Relaxed structures: Mg2Si3O8

Films of Mg2Si3O8 with (110) faces were cut to different thicknesses. Each has the bulk's composition, and bare surfaces. Indices refer to the conventional cell of the ordered crystal (C2/m). The in-plane lattice was held at the bulk's, and all atoms relaxed.

Mg2Si3O8 (C2/m), relaxed in PBEsol:
{"group": "C2/m", "cell": {"a": 10.042, "b": 5.445, "c": 4.595, "beta": 109.81}, "sites": [["Mg", "4i", 0.222, 0.5, 0.6579], ["O", "4i", 0.1004, 0, 0.9053], ["O", "4i", 0.1058, 0.5, 0.9416], ["O", "8j", 0.1047, 0.2243, 0.394], ["Si", "2c", 0, 0, 0.5], ["Si", "4g", 0, 0.2652, 0]]}

Mg2Si3O8 (C2/m), relaxed in r2SCAN:
{"group": "C2/m", "cell": {"a": 10.028, "b": 5.433, "c": 4.581, "beta": 109.96}, "sites": [["Mg", "4i", 0.222, 0.5, 0.6587], ["O", "4i", 0.1, 0, 0.9055], ["O", "4i", 0.1054, 0.5, 0.9415], ["O", "8j", 0.1043, 0.2243, 0.3942], ["Si", "2c", 0, 0, 0.5], ["Si", "4g", 0, 0.2655, 0]]}

The (110) surface of Mg2Si3O8 (C2/m), 4.7 Å film, relaxed in HSE06:
13
Lattice="4.5764 0.0059 0 -1.6879 5.434 0 0 0 16.7189" pbc="T T F"
O 2.129 4.865 5.923
O 1.704 2.276 6.923
Mg 2.74 0.586 6.967
Si 2.501 3.743 6.951
O -0.494 3.657 7.307
O 4.113 1.307 8.318
Si 0.597 2.726 8.359
O 1.657 4.152 8.401
O 1.688 1.796 9.412
Si 3.269 1.715 9.768
O -0.511 3.176 9.796
Mg 3.03 4.872 9.752
O 3.641 0.593 10.796

The (110) surface of Mg2Si3O8 (C2/m), 4.7 Å film, relaxed in PBEsol:
13
Lattice="4.5954 0.0002 0 -1.7018 5.4523 0 0 0 16.7189" pbc="T T F"
O 2.112 4.903 5.941
O 1.703 2.3 6.915
Mg 2.65 0.538 6.995
Si 2.509 3.776 6.968
O -0.482 3.758 7.329
O 4.108 1.32 8.269
Si 0.596 2.734 8.359
O 1.679 4.147 8.45
O 1.674 1.709 9.39
Mg -1.459 4.929 9.723
Si 3.278 1.691 9.75
O -0.511 3.167 9.804
O 3.674 0.564 10.778

The (110) surface of Mg2Si3O8 (C2/m), 4.7 Å film, relaxed in r2SCAN:
13
Lattice="4.581 -0.0061 0 -1.704 5.442 0 0 0 16.7189" pbc="T T F"
O 2.108 4.883 5.945
O 1.697 2.291 6.918
Mg 2.662 0.546 6.983
Si 2.498 3.76 6.966
O -0.491 3.729 7.327
O 4.091 1.313 8.281
Si 0.59 2.726 8.359
O 1.67 4.133 8.438
O 1.672 1.724 9.392
Mg -1.482 4.907 9.736
Si 3.263 1.687 9.753
O -0.517 3.161 9.801
O 3.653 0.564 10.773

The (110) surface of Mg2Si3O8 (C2/m), 9.4 Å film, relaxed in HSE06:
26
Lattice="4.5764 0.0059 0 -1.6879 5.434 0 0 0 21.4365" pbc="T T F"
O 2.114 4.938 6.195
O 1.613 2.346 6.678
Mg 2.346 0.485 6.948
Si 2.569 3.693 7.023
O -0.375 3.863 7.338
O 3.78 1.528 8.053
Si 0.553 2.569 8.185
O 1.972 3.604 8.632
O 1.498 1.168 8.88
Si 2.968 1.852 9.534
O -0.28 3.019 9.761
Mg -1.102 4.975 9.793
O 3.527 0.466 10.394
O 2.239 2.282 11.042
Mg 0.604 3.201 11.644
O -0.218 5.157 11.676
Si 2.798 0.896 11.903
O -0.308 1.574 12.556
O 2.106 4.577 12.805
Si 0.637 0.173 13.251
O 1.986 1.219 13.384
O -0.123 4.313 14.098
Si 1.51 4.489 14.414
Mg 3.42 2.263 14.489
O 4.153 0.402 14.758
O 1.964 3.243 15.242

The (110) surface of Mg2Si3O8 (C2/m), 9.4 Å film, relaxed in PBEsol:
26
Lattice="4.5954 0.0002 0 -1.7018 5.4523 0 0 0 21.4365" pbc="T T F"
O 2.143 4.948 6.222
O 1.619 2.342 6.674
Mg 2.346 0.453 6.962
Si 2.601 3.681 7.034
O -0.35 3.886 7.344
O 3.784 1.533 8.034
Si 0.558 2.558 8.189
O 2.018 3.573 8.668
O 1.493 1.151 8.877
Si 2.967 1.873 9.53
O -0.264 3.026 9.764
Mg -1.122 4.982 9.788
O 3.533 0.46 10.378
O 2.254 2.289 11.058
Mg 0.612 3.218 11.648
O -0.247 5.175 11.673
Si 2.82 0.876 11.906
O -0.302 1.598 12.559
O 2.067 4.628 12.769
Si 0.633 0.19 13.247
O 2.003 1.215 13.403
O -0.161 4.314 14.093
Si 1.484 4.52 14.402
Mg 3.441 2.296 14.475
O 4.168 0.407 14.763
O 1.942 3.252 15.215

The (110) surface of Mg2Si3O8 (C2/m), 9.4 Å film, relaxed in r2SCAN:
26
Lattice="4.581 -0.0061 0 -1.704 5.442 0 0 0 21.4365" pbc="T T F"
O 2.107 4.971 6.16
O 1.61 2.367 6.67
Mg 2.343 0.495 6.932
Si 2.553 3.73 7.003
O -0.393 3.89 7.329
O 3.791 1.52 8.046
Si 0.552 2.593 8.178
O 1.945 3.666 8.607
O 1.505 1.182 8.876
Si 2.986 1.823 9.534
O -0.286 3.024 9.759
Mg -1.131 4.966 9.772
O 3.528 0.449 10.403
O 2.236 2.285 11.033
Mg 0.611 3.216 11.665
O -0.234 5.159 11.677
Si 2.779 0.912 11.902
O -0.321 1.558 12.561
O 2.116 4.51 12.829
Si 0.632 0.147 13.259
O 1.974 1.214 13.39
O -0.127 4.293 14.108
Si 1.508 4.446 14.434
Mg 3.422 2.239 14.504
O 4.155 0.367 14.767
O 1.954 3.205 15.276

The (110) surface of Mg2Si3O8 (C2/m), 14.2 Å film, relaxed in HSE06:
39
Lattice="4.5764 0.0059 0 -1.6879 5.434 0 0 0 26.1541" pbc="T T F"
O 2.065 4.987 6.153
O 1.561 2.404 6.667
Mg 2.326 0.56 6.923
Si 2.506 3.758 7.014
O -0.442 3.939 7.375
O 3.755 1.572 8.032
Si 0.518 2.619 8.184
O 1.89 3.693 8.606
O 1.484 1.231 8.874
Si 2.964 1.83 9.554
Mg -1.098 4.965 9.666
O -0.323 3.013 9.769
O 3.538 0.428 10.315
O 2.257 2.204 11.122
O -0.257 5.179 11.53
Mg 0.553 3.165 11.681
Si 2.862 0.746 11.854
O -0.253 1.474 12.501
O 1.971 4.612 12.652
Si 0.593 0.016 13.077
O 2.104 0.859 13.502
O -0.249 3.991 13.653
Si 1.213 4.725 14.3
Mg 3.522 2.306 14.473
O 4.332 0.292 14.624
O 1.818 3.267 15.032
O 0.536 5.043 15.839
O -0.179 2.452 16.385
Mg 0.597 0.501 16.488
Si 1.111 3.641 16.6
O 2.591 4.24 17.28
O 2.185 1.778 17.548
Si 3.556 2.852 17.97
O 0.319 3.899 18.122
O -0.06 1.526 18.779
Si 1.569 1.713 19.14
Mg 1.749 4.911 19.232
O 2.514 3.067 19.487
O 2.01 0.484 20.001

The (110) surface of Mg2Si3O8 (C2/m), 14.2 Å film, relaxed in PBEsol:
39
Lattice="4.5954 0.0002 0 -1.7018 5.4523 0 0 0 26.1541" pbc="T T F"
O 2.136 4.963 6.241
O 1.588 2.374 6.67
Mg 2.333 0.483 6.954
Si 2.591 3.692 7.052
O -0.363 3.944 7.393
O 3.755 1.584 8.002
Si 0.543 2.573 8.199
O 2.011 3.57 8.689
O 1.478 1.174 8.865
Si 2.951 1.878 9.536
Mg -1.108 4.967 9.69
O -0.274 3.006 9.779
O 3.54 0.433 10.285
O 2.268 2.222 11.124
O -0.267 5.194 11.527
Mg 0.562 3.177 11.691
Si 2.879 0.746 11.84
O -0.25 1.483 12.499
O 1.97 4.618 12.643
Si 0.596 0.015 13.077
O 2.115 0.864 13.511
O -0.26 3.999 13.655
Si 1.206 4.736 14.314
Mg 3.522 2.305 14.463
O 4.352 0.288 14.627
O 1.817 3.26 15.03
O 0.545 5.049 15.869
O -0.236 2.476 16.376
Mg 0.598 0.515 16.464
Si 1.134 3.604 16.618
O 2.607 4.308 17.289
O 2.074 1.912 17.465
Si 3.541 2.909 17.955
O 0.33 3.898 18.152
O -0.148 1.538 18.761
Si 1.494 1.79 19.102
Mg 1.752 4.999 19.2
O 2.497 3.108 19.484
O 1.949 0.519 19.913

The (110) surface of Mg2Si3O8 (C2/m), 14.2 Å film, relaxed in r2SCAN:
39
Lattice="4.581 -0.0061 0 -1.704 5.442 0 0 0 26.1541" pbc="T T F"
O 2.067 5.012 6.117
O 1.566 2.418 6.651
Mg 2.332 0.563 6.905
Si 2.503 3.785 6.986
O -0.447 3.96 7.354
O 3.772 1.563 8.02
Si 0.525 2.637 8.168
O 1.877 3.74 8.577
O 1.496 1.245 8.867
Si 2.984 1.813 9.549
Mg -1.113 4.969 9.648
O -0.32 3.023 9.758
O 3.549 0.416 10.315
O 2.267 2.206 11.117
O -0.272 5.187 11.524
Mg 0.556 3.174 11.677
Si 2.864 0.747 11.852
O -0.249 1.477 12.5
O 1.957 4.604 12.652
Si 0.594 0.014 13.077
O 2.107 0.86 13.502
O -0.268 3.993 13.654
Si 1.2 4.717 14.302
Mg 3.508 2.29 14.477
O 4.337 0.277 14.63
O 1.797 3.257 15.038
O 0.516 5.048 15.839
O -0.197 2.447 16.396
Mg 0.596 0.501 16.507
Si 1.081 3.651 16.605
O 2.568 4.219 17.287
O 2.188 1.724 17.577
Si 3.54 2.827 17.986
O 0.292 3.901 18.134
O -0.069 1.51 18.8
Si 1.562 1.678 19.168
Mg 1.732 4.901 19.249
O 2.498 3.046 19.503
O 1.997 0.452 20.037
